Relaxed structures: WTi2VO8

Biaxial strain was applied to WTi2VO8 in the (010) plane. Positive strain is tensile. Indices refer to the conventional cell of the ordered crystal (C2/m). The atoms and the rest of the lattice relaxed, so that the only stress is the imposed one.

WTi2VO8 (C2/m), -0.5% biaxial strain in the (010) plane, spin-polarized, relaxed in PBE (GPAW):
{"group": "C2/m", "cell": {"a": 9.35, "b": 5.955, "c": 4.675, "beta": 90.99}, "sites": [["O", "4i", 0.1513, 0.5, 0.8085], ["O", "4i", 0.1521, 0, 0.796], ["O", "8j", 0.0985, 0.2384, 0.3011], ["Ti", "4e", 0.25, 0.25, 0], ["V", "2d", 0, 0.5, 0.5], ["W", "2c", 0, 0, 0.5]]}

WTi2VO8 (C2/m), +0.5% biaxial strain in the (010) plane, spin-polarized, relaxed in PBE (GPAW):
{"group": "C2/m", "cell": {"a": 9.444, "b": 5.913, "c": 4.722, "beta": 90.99}, "sites": [["O", "4i", 0.1514, 0, 0.7957], ["O", "4i", 0.1516, 0.5, 0.8091], ["O", "8j", 0.0986, 0.2385, 0.3016], ["Ti", "4e", 0.25, 0.25, 0], ["V", "2d", 0, 0.5, 0.5], ["W", "2c", 0, 0, 0.5]]}

WTi2VO8 (C2/m), +1% biaxial strain in the (010) plane, spin-polarized, relaxed in PBE (GPAW):
{"group": "C2/m", "cell": {"a": 9.491, "b": 5.893, "c": 4.745, "beta": 90.99}, "sites": [["O", "4i", 0.151, 0, 0.7955], ["O", "4i", 0.1518, 0.5, 0.8094], ["O", "8j", 0.0986, 0.2386, 0.3018], ["Ti", "4e", 0.25, 0.25, 0], ["V", "2d", 0, 0.5, 0.5], ["W", "2c", 0, 0, 0.5]]}

WTi2VO8 (C2/m), +1% biaxial strain in the (010) plane, other dimensions held, spin-polarized, relaxed in PBE (GPAW):
{"group": "C2/m", "cell": {"a": 9.491, "b": 5.934, "c": 4.745, "beta": 90.99}, "sites": [["O", "4i", 0.1513, 0, 0.7956], ["O", "4i", 0.1521, 0.5, 0.8104], ["O", "8j", 0.0983, 0.2379, 0.3024], ["Ti", "4e", 0.25, 0.25, 0], ["V", "2d", 0, 0.5, 0.5], ["W", "2c", 0, 0, 0.5]]}
